Computed properties of Ge4STe3 (C2/m)

Ge4STe3 was built from Pb4STe3 (C2/m; itself made from PbTe by substitution) by replacing Pb by Ge.

We optimised the atoms and lattice with plane-wave r2SCAN, keeping the symmetry. We then ran the hybrid HSE06 on the result. For comparison we relaxed it with PBEsol and the machine-learned potential PET-OMat-S.

Computing times, on virtual CPUs of a shared Intel Xeon server
Method | k-points | One run
r2SCAN | 11×11×6 | 2.8 min on 8 CPUs
PBEsol | 11×11×6 | 5.4 min on 4 CPUs
HSE06 | 6×6×3 | 3.9 min on 4 CPUs
PET-OMat-S | n/a | under 1 s on 1 CPU
One run is the wall time to compute the 8-atom cell from scratch, at fixed geometry with those k-points, plus any analysis of its bands, orbitals and charges, which differs between methods.

A machine-learned potential finds that this structure, once disturbed, distorts and gains at least 31 meV per atom. Spin-orbit coupling is left out of the properties listed below, though the crystal holds Te. The formation energy's elemental references include the S8 molecule.

The crystal is monoclinic (C2/m). Its primitive cell in POSCAR format:
Ge4STe3
1.0
-2.0657 6.8415 -0.0131
2.0657 6.8415 -0.0131
0 -1.2162 -7.0163
S Te Ge
1 3 4
Direct
0 0 0.5
0.759 0.759 0.751
0.5 0.5 0
0.241 0.241 0.249
0.8774 0.8774 0.1412
0.6146 0.6146 0.3879
0.3854 0.3854 0.6121
0.1226 0.1226 0.8588

Band gap (eV): r2SCAN gives 0.26, HSE06 gives 0.53, PBEsol gives 0.20
Formation energy (eV/atom): r2SCAN gives −0.003, PBEsol gives −0.109, PET-OMat-S gives −0.081
Volume per atom (Å³): r2SCAN gives 24.80, PBEsol gives 23.93, PET-OMat-S gives 25.28
Bulk modulus (GPa): PET-OMat-S gives 48
Highest TO phonon at Γ (cm⁻¹): PBEsol gives 169, PET-OMat-S gives 164

The polar vibrations of monochalcogenides of Ge, Sn or Pb are sensitive to the pseudopotential, the basis and, with a narrow gap or none, the k-mesh. Under one functional, two programs can differ on them by tens of cm⁻¹, and even on whether the cell is stable, so a difference between methods needn't come from the functional. At 0 K, PBEsol finds it unstable, with imaginary vibration at the zone centre (down to 103i cm⁻¹).